Relaxed structures: CaZnSn

In CaZnSn, every Zn atom was replaced by Cd, In or Hg. Each began in the structure of CaZnSn, and the atoms and the lattice relaxed within its symmetry.

CaZnSn (P63/mmc), unstable to distortion according to a learned potential, relaxed in PBEsol (our DFT code):
{"group": "P6_3/mmc", "cell": {"a": 4.557, "c": 7.905}, "sites": [["Ca", "2a", 0, 0, 0], ["Sn", "2d", "1/3", "2/3", 0.75], ["Zn", "2c", "1/3", "2/3", 0.25]]}

CaZnSn (P63/mmc), unstable to distortion according to a learned potential, relaxed in SG4 (VASP):
{"group": "P6_3/mmc", "cell": {"a": 4.577, "c": 7.823}, "sites": [["Ca", "2a", 0, 0, 0], ["Sn", "2d", "1/3", "2/3", 0.75], ["Zn", "2c", "1/3", "2/3", 0.25]]}

CaZnSn (P63/mmc), unstable to distortion according to a learned potential, relaxed in HSE06 (our DFT code):
{"group": "P6_3/mmc", "cell": {"a": 4.575, "c": 8.421}, "sites": [["Ca", "2a", 0, 0, 0], ["Sn", "2d", "1/3", "2/3", 0.75], ["Zn", "2c", "1/3", "2/3", 0.25]]}

CaCdSn (P63/mmc), unstable to distortion according to a learned potential, relaxed in SG4 (VASP):
{"group": "P6_3/mmc", "cell": {"a": 4.873, "c": 7.462}, "sites": [["Ca", "2a", 0, 0, 0], ["Cd", "2c", "1/3", "2/3", 0.25], ["Sn", "2d", "1/3", "2/3", 0.75]]}

CaCdSn (P63/mmc), unstable to distortion according to a learned potential, relaxed in r2SCAN (our DFT code):
{"group": "P6_3/mmc", "cell": {"a": 4.831, "c": 8.063}, "sites": [["Ca", "2a", 0, 0, 0], ["Cd", "2c", "1/3", "2/3", 0.25], ["Sn", "2d", "1/3", "2/3", 0.75]]}

CaCdSn (P63/mmc), unstable to distortion according to a learned potential, relaxed in HSE06 (our DFT code):
{"group": "P6_3/mmc", "cell": {"a": 4.859, "c": 8.014}, "sites": [["Ca", "2a", 0, 0, 0], ["Cd", "2c", "1/3", "2/3", 0.25], ["Sn", "2d", "1/3", "2/3", 0.75]]}

CaInSn (P63/mmc), unstable to distortion according to a learned potential, relaxed in SG4 (VASP):
{"group": "P6_3/mmc", "cell": {"a": 5.178, "c": 6.72}, "sites": [["Ca", "2a", 0, 0, 0], ["In", "2c", "1/3", "2/3", 0.25], ["Sn", "2d", "1/3", "2/3", 0.75]]}

CaInSn (P63/mmc), unstable to distortion according to a learned potential, relaxed in r2SCAN (our DFT code):
{"group": "P6_3/mmc", "cell": {"a": 5.207, "c": 6.864}, "sites": [["Ca", "2a", 0, 0, 0], ["In", "2c", "1/3", "2/3", 0.25], ["Sn", "2d", "1/3", "2/3", 0.75]]}

CaInSn (P63/mmc), unstable to distortion according to a learned potential, relaxed in HSE06 (our DFT code):
{"group": "P6_3/mmc", "cell": {"a": 5.169, "c": 7.059}, "sites": [["Ca", "2a", 0, 0, 0], ["In", "2c", "1/3", "2/3", 0.25], ["Sn", "2d", "1/3", "2/3", 0.75]]}

CaHgSn (P63/mmc), unstable to distortion according to a learned potential, relaxed in PBEsol (our DFT code):
{"group": "P6_3/mmc", "cell": {"a": 4.845, "c": 7.6}, "sites": [["Ca", "2a", 0, 0, 0], ["Hg", "2c", "1/3", "2/3", 0.25], ["Sn", "2d", "1/3", "2/3", 0.75]]}

CaHgSn (P63/mmc), unstable to distortion according to a learned potential, relaxed in SG4 (VASP):
{"group": "P6_3/mmc", "cell": {"a": 4.859, "c": 7.554}, "sites": [["Ca", "2a", 0, 0, 0], ["Hg", "2c", "1/3", "2/3", 0.25], ["Sn", "2d", "1/3", "2/3", 0.75]]}

CaHgSn (P63/mmc), unstable to distortion according to a learned potential, relaxed in r2SCAN (our DFT code) (doubtful: it relaxed to a cell whose proportions differ from the given one's by over 8%):
{"group": "P6_3/mmc", "cell": {"a": 4.797, "c": 8.279}, "sites": [["Ca", "2a", 0, 0, 0], ["Hg", "2c", "1/3", "2/3", 0.25], ["Sn", "2d", "1/3", "2/3", 0.75]]}

CaHgSn (P63/mmc), unstable to distortion according to a learned potential, relaxed in HSE06 (our DFT code) (doubtful: it relaxed to a cell whose proportions differ from the given one's by over 8%):
{"group": "P6_3/mmc", "cell": {"a": 4.824, "c": 8.188}, "sites": [["Ca", "2a", 0, 0, 0], ["Hg", "2c", "1/3", "2/3", 0.25], ["Sn", "2d", "1/3", "2/3", 0.75]]}

CaHgSn (P63/mmc), held on the lattice of CaZnSn, relaxed in PBEsol (our DFT code):
{"group": "P6_3/mmc", "cell": {"a": 4.557, "c": 7.906}, "sites": [["Ca", "2a", 0, 0, 0], ["Hg", "2c", "1/3", "2/3", 0.25], ["Sn", "2d", "1/3", "2/3", 0.75]]}

CaHgSn (P63/mmc), held on the lattice of CaZnSn, relaxed in SG4 (VASP):
{"group": "P6_3/mmc", "cell": {"a": 4.577, "c": 7.823}, "sites": [["Ca", "2a", 0, 0, 0], ["Hg", "2c", "1/3", "2/3", 0.25], ["Sn", "2d", "1/3", "2/3", 0.75]]}

CaHgSn (P63/mmc), held on the lattice of CaZnSn, relaxed in r2SCAN (our DFT code):
{"group": "P6_3/mmc", "cell": {"a": 4.539, "c": 8.439}, "sites": [["Ca", "2a", 0, 0, 0], ["Hg", "2c", "1/3", "2/3", 0.25], ["Sn", "2d", "1/3", "2/3", 0.75]]}

CaHgSn (P63/mmc), held on the lattice of CaZnSn, relaxed in HSE06 (our DFT code):
{"group": "P6_3/mmc", "cell": {"a": 4.577, "c": 8.424}, "sites": [["Ca", "2a", 0, 0, 0], ["Hg", "2c", "1/3", "2/3", 0.25], ["Sn", "2d", "1/3", "2/3", 0.75]]}
